Relaxed structures: ZnO

The amount of N in ZnO was varied, by putting it in place of one O atom (site 3 of 4) in cells of 32 and 8 atoms. In each cell the atoms and the lattice relaxed.

ZnO (R3m), relaxed in r2SCAN+D3(BJ)-ATM:
{"group": "R3m", "cell": {"a": 3.219, "c": 31.349}, "sites": [["O", "3a", 0, 0, 0.3539], ["O", "3a", 0, 0, 0.5205], ["O", "3a", 0, 0, 0.7706], ["O", "3a", 0, 0, 0.9371], ["Zn", "3a", 0, 0, 0], ["Zn", "3a", 0, 0, 0.4168], ["Zn", "3a", 0, 0, 0.5833], ["Zn", "3a", 0, 0, 0.8334]]}

N substituting for O (site 3 of 4) in ZnO (R3m), 6.25% N, relaxed in r2SCAN:
{"group": "R3m", "cell": {"a": 6.435, "c": 31.555}, "sites": [["N", "3a", 0, 0, 0.5209], ["O", "3a", 0, 0, 0.3547], ["O", "3a", 0, 0, 0.771], ["O", "3a", 0, 0, 0.9366], ["O", "9b", 0.0008, 0.5004, 0.9379], ["O", "9b", 0.0021, 0.5011, 0.7706], ["O", "9b", 0.167, 0.3339, 0.6873], ["O", "9b", 0.1678, 0.3357, 0.8536], ["Zn", "3a", 0, 0, 0.4173], ["Zn", "3a", 0, 0, 0.5819], ["Zn", "3a", 0, 0, 0.8336], ["Zn", "3a", 0, 0, 0.9995], ["Zn", "9b", 0.0002, 0.5001, 0.4165], ["Zn", "9b", 0.0006, 0.5003, 0.0002], ["Zn", "9b", 0.1676, 0.3353, 0.9165], ["Zn", "9b", 0.1703, 0.3405, 0.1666]]}

N substituting for O (site 3 of 4) in ZnO (R3m), 6.25% N, relaxed in PBEsol:
{"group": "R3m", "cell": {"a": 6.427, "c": 31.543}, "sites": [["N", "3a", 0, 0, 0.0209], ["O", "3a", 0, 0, 0.271], ["O", "3a", 0, 0, 0.4366], ["O", "3a", 0, 0, 0.8547], ["O", "9b", 0.0007, 0.5003, 0.4379], ["O", "9b", 0.0021, 0.501, 0.2706], ["O", "9b", 0.1669, 0.3339, 0.1873], ["O", "9b", 0.1679, 0.3357, 0.3536], ["Zn", "3a", 0, 0, 0.0817], ["Zn", "3a", 0, 0, 0.3336], ["Zn", "3a", 0, 0, 0.4995], ["Zn", "3a", 0, 0, 0.9172], ["Zn", "9b", 0.0003, 0.5001, 0.9165], ["Zn", "9b", 0.0006, 0.5003, 0.5002], ["Zn", "9b", 0.1677, 0.3353, 0.4165], ["Zn", "9b", 0.1707, 0.3414, 0.6667]]}

N substituting for O (site 3 of 4) in ZnO (R3m), 6.25% N, relaxed in r2SCAN+D3(BJ)-ATM:
{"group": "R3m", "cell": {"a": 6.421, "c": 31.479}, "sites": [["N", "3a", 0, 0, 0.5208], ["O", "3a", 0, 0, 0.3547], ["O", "3a", 0, 0, 0.771], ["O", "3a", 0, 0, 0.9366], ["O", "9b", 0.0008, 0.5004, 0.9379], ["O", "9b", 0.0021, 0.5011, 0.7706], ["O", "9b", 0.167, 0.3339, 0.6873], ["O", "9b", 0.1679, 0.3357, 0.8536], ["Zn", "3a", 0, 0, 0.4173], ["Zn", "3a", 0, 0, 0.5819], ["Zn", "3a", 0, 0, 0.8336], ["Zn", "3a", 0, 0, 0.9994], ["Zn", "9b", 0.0002, 0.5001, 0.4165], ["Zn", "9b", 0.0007, 0.5003, 0.0002], ["Zn", "9b", 0.1677, 0.3353, 0.9165], ["Zn", "9b", 0.1703, 0.3406, 0.1666]]}

N substituting for O (site 3 of 4) in ZnO (R3m), 6.25% N, relaxed in HSE06:
{"group": "R3m", "cell": {"a": 6.463, "c": 31.681}, "sites": [["N", "3a", 0, 0, 0.479], ["O", "3a", 0, 0, 0.0633], ["O", "3a", 0, 0, 0.2291], ["O", "3a", 0, 0, 0.6454], ["O", "9b", 0.0005, 0.5002, 0.646], ["O", "9b", 0.0017, 0.5009, 0.4797], ["O", "9b", 0.1673, 0.3346, 0.3955], ["O", "9b", 0.1676, 0.3353, 0.5628], ["Zn", "3a", 0, 0, 0.0004], ["Zn", "3a", 0, 0, 0.1666], ["Zn", "3a", 0, 0, 0.4176], ["Zn", "3a", 0, 0, 0.5828], ["Zn", "9b", 0.0016, 0.5008, 0.4167], ["Zn", "9b", 0.0053, 0.5026, 0.1669], ["Zn", "9b", 0.1668, 0.3335, 0.9168], ["Zn", "9b", 0.167, 0.334, 0.3331]]}

N substituting for O (site 3 of 4) in ZnO (R3m), 25% N, spin-polarized, relaxed in r2SCAN (doubtful):
8
Lattice="-3.1913 0 0 -1.5957 -2.7638 0 1.5957 0.9213 10.6498" pbc="T T T"
O -1.596 -0.921 0.685
Zn -1.596 -0.921 2.649
O -3.191 -1.843 3.321
Zn -3.191 -1.843 5.308
N -1.596 -0.921 5.989
Zn -1.596 -0.921 7.943
O -3.191 -1.843 8.693
Zn -3.191 -1.843 10.643

N substituting for O (site 3 of 4) in ZnO (R3m), 25% N, spin-polarized, relaxed in PBEsol:
8
Lattice="-3.1882 0 0 -1.5941 -2.7611 0 1.5941 0.9204 10.615" pbc="T T T"
O -1.594 -0.92 0.682
Zn -1.594 -0.92 2.646
O -3.188 -1.841 3.312
Zn -3.188 -1.841 5.305
N -1.594 -0.92 5.962
Zn -1.594 -0.92 7.907
O -3.188 -1.841 8.66
Zn -3.188 -1.841 10.607

N substituting for O (site 3 of 4) in ZnO (R3m), 25% N, spin-polarized, relaxed in r2SCAN+D3(BJ)-ATM:
8
Lattice="-3.1841 0 0 -1.5921 -2.7576 0 1.5921 0.9192 10.6224" pbc="T T T"
O -1.592 -0.919 0.684
Zn -1.592 -0.919 2.643
O -3.184 -1.838 3.314
Zn -3.184 -1.838 5.296
N -1.592 -0.919 5.971
Zn -1.592 -0.919 7.921
O -3.184 -1.838 8.669
Zn -3.184 -1.838 10.615
